Relaxed structures: PtSeTe

The amount of Fe in PtSeTe was varied, by putting it in place of one Pt atom (site 2 of 4) in cells of 48 and 12 atoms. In each cell the atoms and the lattice relaxed.

PtSeTe (P3m1), relaxed in r2SCAN+rVV10:
{"group": "P3m1", "cell": {"a": 3.901, "c": 20.718}, "sites": [["Pt", "1c", "2/3", "1/3", 0.2561], ["Pt", "1c", "2/3", "1/3", 0.5053], ["Pt", "1c", "2/3", "1/3", 0.7531], ["Pt", "1c", "2/3", "1/3", 0.9856], ["Se", "1a", 0, 0, 0.3173], ["Se", "1a", 0, 0, 0.8121], ["Se", "1b", "1/3", "2/3", 0.6947], ["Se", "1b", "1/3", "2/3", 0.9242], ["Te", "1a", 0, 0, 0.0522], ["Te", "1a", 0, 0, 0.5742], ["Te", "1b", "1/3", "2/3", 0.1889], ["Te", "1b", "1/3", "2/3", 0.4364]]}

PtSeTe (P3m1), relaxed in rVV10:
{"group": "P3m1", "cell": {"a": 3.986, "c": 20.959}, "sites": [["Pt", "1c", "2/3", "1/3", 0.2548], ["Pt", "1c", "2/3", "1/3", 0.5051], ["Pt", "1c", "2/3", "1/3", 0.7536], ["Pt", "1c", "2/3", "1/3", 0.9865], ["Se", "1a", 0, 0, 0.3168], ["Se", "1a", 0, 0, 0.8133], ["Se", "1b", "1/3", "2/3", 0.6946], ["Se", "1b", "1/3", "2/3", 0.9243], ["Te", "1a", 0, 0, 0.0536], ["Te", "1a", 0, 0, 0.5746], ["Te", "1b", "1/3", "2/3", 0.1872], ["Te", "1b", "1/3", "2/3", 0.4355]]}

Fe substituting for Pt (site 2 of 4) in PtSeTe (P3m1), 6.25% Fe, spin-polarized, relaxed in r2SCAN+rVV10:
{"group": "P3m1", "cell": {"a": 7.782, "c": 20.789}, "sites": [["Fe", "1a", 0, 0, 0.2572], ["Pt", "1a", 0, 0, 0.504], ["Pt", "1a", 0, 0, 0.7533], ["Pt", "1a", 0, 0, 0.9872], ["Pt", "3d", 0, 0.5, 0.7533], ["Pt", "3d", 0.0003, 0.5002, 0.5042], ["Pt", "3d", 0.5, 0.0001, 0.2554], ["Pt", "3d", 0.5001, 0.0002, 0.987], ["Se", "1b", "1/3", "2/3", 0.6949], ["Se", "1b", "1/3", "2/3", 0.9257], ["Se", "1c", "2/3", "1/3", 0.3155], ["Se", "1c", "2/3", "1/3", 0.8122], ["Se", "3d", 0.1611, 0.3221, 0.3145], ["Se", "3d", 0.1666, 0.3332, 0.8122], ["Se", "3d", 0.3331, 0.1666, 0.9258], ["Se", "3d", 0.3332, 0.1666, 0.6949], ["Te", "1b", "1/3", "2/3", 0.1894], ["Te", "1b", "1/3", "2/3", 0.4353], ["Te", "1c", "2/3", "1/3", 0.0536], ["Te", "1c", "2/3", "1/3", 0.5728], ["Te", "3d", 0.1666, 0.3332, 0.573], ["Te", "3d", 0.1668, 0.3337, 0.0536], ["Te", "3d", 0.3228, 0.1614, 0.1907], ["Te", "3d", 0.3336, 0.1668, 0.4352]]}

Fe substituting for Pt (site 2 of 4) in PtSeTe (P3m1), 6.25% Fe, spin-polarized, relaxed in rVV10:
{"group": "P3m1", "cell": {"a": 7.94, "c": 21.023}, "sites": [["Fe", "1a", 0, 0, 0.255], ["Pt", "1a", 0, 0, 0.5041], ["Pt", "1a", 0, 0, 0.7537], ["Pt", "1a", 0, 0, 0.9876], ["Pt", "3d", 0, 0.5, 0.7537], ["Pt", "3d", 0.0009, 0.5004, 0.5037], ["Pt", "3d", 0.5003, 0.0006, 0.9878], ["Pt", "3d", 0.5004, 0.0008, 0.2549], ["Se", "1b", "1/3", "2/3", 0.6947], ["Se", "1b", "1/3", "2/3", 0.9258], ["Se", "1c", "2/3", "1/3", 0.3152], ["Se", "1c", "2/3", "1/3", 0.8133], ["Se", "3d", 0.1579, 0.3157, 0.3143], ["Se", "3d", 0.1666, 0.3332, 0.8134], ["Se", "3d", 0.3333, 0.1666, 0.6945], ["Se", "3d", 0.3336, 0.1668, 0.9256], ["Te", "1b", "1/3", "2/3", 0.1891], ["Te", "1b", "1/3", "2/3", 0.4336], ["Te", "1c", "2/3", "1/3", 0.0552], ["Te", "1c", "2/3", "1/3", 0.573], ["Te", "3d", 0.1664, 0.3328, 0.0548], ["Te", "3d", 0.1668, 0.3336, 0.5734], ["Te", "3d", 0.3189, 0.1595, 0.1897], ["Te", "3d", 0.3325, 0.1663, 0.4341]]}

Fe substituting for Pt (site 2 of 4) in PtSeTe (P3m1), 25% Fe, spin-polarized, relaxed in r2SCAN+rVV10:
12
Lattice="3.8659 0 0 -1.933 3.348 0 0 0 21.1755" pbc="T T T"
Te 1.933 1.116 1.106
Te 0 0 3.813
Fe 0 2.232 5.457
Se 1.933 1.116 6.694
Te 0 0 9.278
Pt 0 2.232 10.732
Te 1.933 1.116 12.168
Se 0 0 14.746
Pt 0 2.232 15.97
Se 1.933 1.116 17.205
Se 0 0 19.599
Pt 0 2.232 20.873

Fe substituting for Pt (site 2 of 4) in PtSeTe (P3m1), 25% Fe, spin-polarized, relaxed in rVV10:
12
Lattice="3.9213 0 0 -1.9607 3.396 0 0 0 21.2628" pbc="T T T"
Te 1.961 1.132 1.221
Te 0 0 4.068
Fe 0 2.264 5.446
Se 1.961 1.132 6.565
Te 0 0 9.184
Pt 0 2.264 10.686
Te 1.961 1.132 12.169
Se 0 0 14.768
Pt 0 2.264 16.036
Se 1.961 1.132 17.314
Se 0 0 19.716
Pt 0 2.264 21.036
